Computed properties of Ag3TlBi2O6 (C2/m)

Ag3TlBi2O6 was modelled from AgTlO2 (R-3m) by replacing 66.7% of the Tl by Bi in an ordered pattern.

Method
We optimised the atoms and lattice with plane-wave r2SCAN, keeping the symmetry. For comparison we relaxed it with the hybrid HSE06, PBEsol and the machine-learned potential MACE-MPA-0.

Computing times, on virtual CPUs of a shared AMD EPYC server
Method | k-points | One run
r2SCAN | 6×6×5 | 2.1 min on 1 CPU
PBEsol | 6×6×5 | 72 s on 1 CPU
r2SCAN+D4 | 6×6×5 | 61 s on 1 CPU
HSE06 | 6×6×5 | 81 s on 8 CPUs
MACE-MPA-0 | n/a | under 1 s on 1 CPU
One run is the wall time to compute the 12-atom cell from scratch, at fixed geometry with those k-points, plus any analysis of its bands, orbitals and charges, which differs between methods.

A machine-learned potential finds that this structure, once disturbed, distorts and gains at least 15 meV per atom. Spin-orbit coupling is left out of the properties listed below, though the crystal holds Bi and Tl.

Structure
data_Ag3TlBi2O6
_symmetry_space_group_name_H-M 'C2/m'
_symmetry_Int_Tables_number 12
_cell_length_a 6.196
_cell_length_b 10.735
_cell_length_c 6.69
_cell_angle_alpha 90
_cell_angle_beta 107.84
_cell_angle_gamma 90
loop_
_atom_site_label
_atom_site_fract_x
_atom_site_fract_y
_atom_site_fract_z
O1 0.396 0.3405 0.1757
O2 0.385 0 0.1756
Ag1 0 0.153 0.5
Ag2 0 0.5 0.5
Bi1 0 0.3337 0
Tl1 0 0 0

Tl has 6 O at 2.28 to 2.31 Å; Bi has 6 O at 2.36 to 2.40 Å.

Properties
Property | r2SCAN | HSE06 | PBEsol | MACE-MPA-0
Band gap (eV) | 1.55 | 2.33 | 1.24 | n/a
Formation energy (eV/atom) | −0.710 | −0.574 | −0.662 | −0.820
Volume per atom (Å³) | 17.65 | 17.65 | 17.44 | 18.16
Harmonic-mean electron mass (m_e) | 0.754 | 0.740 | 0.689 | n/a
Harmonic-mean hole mass (m_e) | 1.65 | 1.67 | 1.56 | n/a

In r2SCAN the gap is indirect; the valence edge is mainly O p.

Stability
At 0 K, r2SCAN finds it unstable, with imaginary vibration at the zone centre (down to 177i cm⁻¹).